Relaxed structures: Au

In pure Au, one Au atom in 27 was replaced by Y or Er. All runs used one cell of 27 atoms, in which the atoms and the lattice relaxed.

Au (Fm-3m), relaxed in mBEEF (VASP):
{"group": "Fm-3m", "cell": {"a": 4.078}, "sites": [["Au", "4a", 0, 0, 0]]}

Au (Fm-3m), relaxed in r2SCAN+rVV10 (our DFT code):
{"group": "Fm-3m", "cell": {"a": 4.1}, "sites": [["Au", "4a", 0, 0, 0]]}

Y substituting for Au in Au (Fm-3m), 1 in 27, relaxed in r2SCAN (our DFT code):
{"group": "Fm-3m", "cell": {"a": 12.447}, "sites": [["Au", "24e", 0, 0, 0.3336], ["Au", "32f", 0.1667, 0.1667, 0.3333], ["Au", "48h", 0, 0.1674, 0.1674], ["Y", "4a", 0, 0, 0]]}

Y substituting for Au in Au (Fm-3m), 1 in 27, relaxed in PBEsol (our DFT code):
{"group": "Fm-3m", "cell": {"a": 12.316}, "sites": [["Au", "24e", 0, 0, 0.3336], ["Au", "32f", 0.1667, 0.1667, 0.3333], ["Au", "48h", 0, 0.1675, 0.1675], ["Y", "4a", 0, 0, 0]]}

Y substituting for Au in Au (Fm-3m), 1 in 27, relaxed in mBEEF (VASP):
{"group": "Fm-3m", "cell": {"a": 12.317}, "sites": [["Au", "24e", 0, 0, 0.3336], ["Au", "32f", 0.1667, 0.1667, 0.3333], ["Au", "48h", 0, 0.1677, 0.1677], ["Y", "4a", 0, 0, 0]]}

Y substituting for Au in Au (Fm-3m), 1 in 27, relaxed in r2SCAN+rVV10 (our DFT code):
{"group": "Fm-3m", "cell": {"a": 12.374}, "sites": [["Au", "24e", 0, 0, 0.3336], ["Au", "32f", 0.1667, 0.1667, 0.3333], ["Au", "48h", 0, 0.1675, 0.1675], ["Y", "4a", 0, 0, 0]]}

Y substituting for Au in Au (Fm-3m), 1 in 27, relaxed in HSE06 (our DFT code):
{"group": "Fm-3m", "cell": {"a": 12.453}, "sites": [["Au", "24e", 0, 0, 0.3334], ["Au", "32f", 0.1667, 0.1667, 0.3333], ["Au", "48h", 0, 0.1675, 0.1675], ["Y", "4a", 0, 0, 0]]}
